Relaxed structures: TaSe2

In TaSe2, one Se atom in 16 (site 1 of 4) was replaced by Ge, Br or Te. All runs used one cell of 24 atoms, in which the atoms and the lattice relaxed.

Ge substituting for Se (site 1 of 4) in TaSe2 (R3m), 1 in 16, relaxed in r2SCAN+D3(BJ):
{"group": "R3m", "cell": {"a": 6.93, "c": 37.566}, "sites": [["Ge", "3a", 0, 0, 0.2868], ["Se", "3a", 0, 0, 0.4582], ["Se", "3a", 0, 0, 0.5429], ["Se", "3a", 0, 0, 0.7083], ["Se", "9b", 0.0018, 0.5009, 0.7104], ["Se", "9b", 0.1672, 0.3343, 0.623], ["Se", "9b", 0.1676, 0.3352, 0.7894], ["Se", "9b", 0.169, 0.338, 0.8782], ["Ta", "3a", 0, 0, 0.1666], ["Ta", "3a", 0, 0, 0.9995], ["Ta", "9b", 0.0115, 0.5058, 0.9993], ["Ta", "9b", 0.1736, 0.3472, 0.5005]]}

Ge substituting for Se (site 1 of 4) in TaSe2 (R3m), 1 in 16, relaxed in rVV10:
{"group": "R3m", "cell": {"a": 7.015, "c": 37.966}, "sites": [["Ge", "3a", 0, 0, 0.7145], ["Se", "3a", 0, 0, 0.2911], ["Se", "3a", 0, 0, 0.4555], ["Se", "3a", 0, 0, 0.5437], ["Se", "9b", 0.0008, 0.5004, 0.7106], ["Se", "9b", 0.0023, 0.5011, 0.4552], ["Se", "9b", 0.1669, 0.3338, 0.8774], ["Se", "9b", 0.1677, 0.3353, 0.6221], ["Ta", "3a", 0, 0, 0.0002], ["Ta", "3a", 0, 0, 0.8336], ["Ta", "9b", 0.0017, 0.5009, 0.8331], ["Ta", "9b", 0.1726, 0.3451, 0.3337]]}

Ge substituting for Se (site 1 of 4) in TaSe2 (R3m), 1 in 16, relaxed in HSE06+D3(BJ):
{"group": "R3m", "cell": {"a": 6.783, "c": 35.901}, "sites": [["Ge", "3a", 0, 0, 0.7174], ["Se", "3a", 0, 0, 0.2891], ["Se", "3a", 0, 0, 0.4549], ["Se", "3a", 0, 0, 0.5437], ["Se", "9b", 0.001, 0.5005, 0.7127], ["Se", "9b", 0.0013, 0.5007, 0.5462], ["Se", "9b", 0.0066, 0.5033, 0.4529], ["Se", "9b", 0.1673, 0.3345, 0.6202], ["Ta", "3a", 0, 0, 0], ["Ta", "3a", 0, 0, 0.834], ["Ta", "9b", 0.0139, 0.5069, 0.8328], ["Ta", "9b", 0.1711, 0.3423, 0.3338]]}

Br substituting for Se (site 1 of 4) in TaSe2 (R3m), 1 in 16, relaxed in r2SCAN+D3(BJ):
{"group": "R3m", "cell": {"a": 6.966, "c": 38.167}, "sites": [["Br", "3a", 0, 0, 0.7048], ["Se", "3a", 0, 0, 0.283], ["Se", "3a", 0, 0, 0.4574], ["Se", "3a", 0, 0, 0.5438], ["Se", "9b", 0.0017, 0.5009, 0.5435], ["Se", "9b", 0.0042, 0.5021, 0.293], ["Se", "9b", 0.0043, 0.5022, 0.711], ["Se", "9b", 0.1671, 0.3343, 0.7906], ["Ta", "3a", 0, 0, 0.8334], ["Ta", "3a", 0, 0, 0.9991], ["Ta", "9b", 0.0517, 0.5258, 0.9992], ["Ta", "9b", 0.1667, 0.3334, 0.1673]]}

Br substituting for Se (site 1 of 4) in TaSe2 (R3m), 1 in 16, relaxed in rVV10:
{"group": "R3m", "cell": {"a": 7.065, "c": 38.43}, "sites": [["Br", "3a", 0, 0, 0.7053], ["Se", "3a", 0, 0, 0.2823], ["Se", "3a", 0, 0, 0.4569], ["Se", "3a", 0, 0, 0.5444], ["Se", "9b", 0.0021, 0.5011, 0.5441], ["Se", "9b", 0.0043, 0.5022, 0.7116], ["Se", "9b", 0.0046, 0.5023, 0.2924], ["Se", "9b", 0.1672, 0.3343, 0.7901], ["Ta", "3a", 0, 0, 0.8334], ["Ta", "3a", 0, 0, 0.9989], ["Ta", "9b", 0.0002, 0.5001, 0.834], ["Ta", "9b", 0.0525, 0.5262, 0.9992]]}

Br substituting for Se (site 1 of 4) in TaSe2 (R3m), 1 in 16, relaxed in HSE06+D3(BJ):
{"group": "R3m", "cell": {"a": 6.844, "c": 36.422}, "sites": [["Br", "3a", 0, 0, 0.7074], ["Se", "3a", 0, 0, 0.2815], ["Se", "3a", 0, 0, 0.4535], ["Se", "3a", 0, 0, 0.5481], ["Se", "9b", 0.0031, 0.5016, 0.2898], ["Se", "9b", 0.0035, 0.5018, 0.7129], ["Se", "9b", 0.1671, 0.3342, 0.8783], ["Se", "9b", 0.1687, 0.3375, 0.7894], ["Ta", "3a", 0, 0, 0.8336], ["Ta", "3a", 0, 0, 0.9991], ["Ta", "9b", 0.0438, 0.5219, 0.9991], ["Ta", "9b", 0.1744, 0.3488, 0.1676]]}

Te substituting for Se (site 1 of 4) in TaSe2 (R3m), 1 in 16, relaxed in r2SCAN+D3(BJ):
{"group": "R3m", "cell": {"a": 6.952, "c": 38.145}, "sites": [["Se", "3a", 0, 0, 0.4541], ["Se", "3a", 0, 0, 0.5443], ["Se", "3a", 0, 0, 0.7113], ["Se", "9b", 0.0026, 0.5013, 0.4567], ["Se", "9b", 0.0032, 0.5016, 0.5416], ["Se", "9b", 0.1669, 0.3337, 0.0439], ["Se", "9b", 0.1674, 0.3347, 0.625], ["Ta", "3a", 0, 0, 0.0014], ["Ta", "3a", 0, 0, 0.1657], ["Ta", "9b", 0.0158, 0.5079, 0.1657], ["Ta", "9b", 0.1687, 0.3374, 0.3348], ["Te", "3a", 0, 0, 0.2849]]}

Te substituting for Se (site 1 of 4) in TaSe2 (R3m), 1 in 16, relaxed in rVV10:
{"group": "R3m", "cell": {"a": 7.048, "c": 38.496}, "sites": [["Se", "3a", 0, 0, 0.4538], ["Se", "3a", 0, 0, 0.5445], ["Se", "3a", 0, 0, 0.712], ["Se", "9b", 0.0023, 0.5012, 0.456], ["Se", "9b", 0.0031, 0.5016, 0.542], ["Se", "9b", 0.1668, 0.3337, 0.0445], ["Se", "9b", 0.1673, 0.3345, 0.6245], ["Ta", "3a", 0, 0, 0.0014], ["Ta", "3a", 0, 0, 0.1656], ["Ta", "9b", 0.0138, 0.5069, 0.1656], ["Ta", "9b", 0.1688, 0.3377, 0.3349], ["Te", "3a", 0, 0, 0.2846]]}

Te substituting for Se (site 1 of 4) in TaSe2 (R3m), 1 in 16, relaxed in HSE06+D3(BJ):
{"group": "R3m", "cell": {"a": 6.821, "c": 36.436}, "sites": [["Se", "3a", 0, 0, 0.4516], ["Se", "3a", 0, 0, 0.5468], ["Se", "3a", 0, 0, 0.7139], ["Se", "9b", 0.0002, 0.5001, 0.7131], ["Se", "9b", 0.0031, 0.5015, 0.4546], ["Se", "9b", 0.0037, 0.5019, 0.5434], ["Se", "9b", 0.1673, 0.3346, 0.6226], ["Ta", "3a", 0, 0, 0.0014], ["Ta", "3a", 0, 0, 0.1655], ["Ta", "9b", 0.0177, 0.5089, 0.1656], ["Ta", "9b", 0.1687, 0.3374, 0.3349], ["Te", "3a", 0, 0, 0.2828]]}
